Relaxed structures: TiSn2S4Se2

In TiSn2S4Se2, every Sn atom was replaced by Zr, Nb, Hf or Pb. Each began in the structure of TiSn2S4Se2, and the atoms and the lattice relaxed within its symmetry.

TiSn2S4Se2 (P-3m1), relaxed in PBE+D3(BJ) (GPAW):
{"group": "P-3m1", "cell": {"a": 3.634, "c": 17.371}, "sites": [["S", "2d", "1/3", "2/3", 0.2335], ["S", "2d", "1/3", "2/3", 0.9244], ["Se", "2d", "1/3", "2/3", 0.5854], ["Sn", "2c", 0, 0, 0.3193], ["Ti", "1a", 0, 0, 0]]}

TiPb2S4Se2 (P-3m1), held on the lattice of TiSn2S4Se2, relaxed in PBE+D3(BJ) (GPAW):
{"group": "P-3m1", "cell": {"a": 3.635, "c": 17.374}, "sites": [["Pb", "2c", 0, 0, 0.3202], ["S", "2d", "1/3", "2/3", 0.2276], ["S", "2d", "1/3", "2/3", 0.9245], ["Se", "2d", "1/3", "2/3", 0.5563], ["Ti", "1a", 0, 0, 0]]}
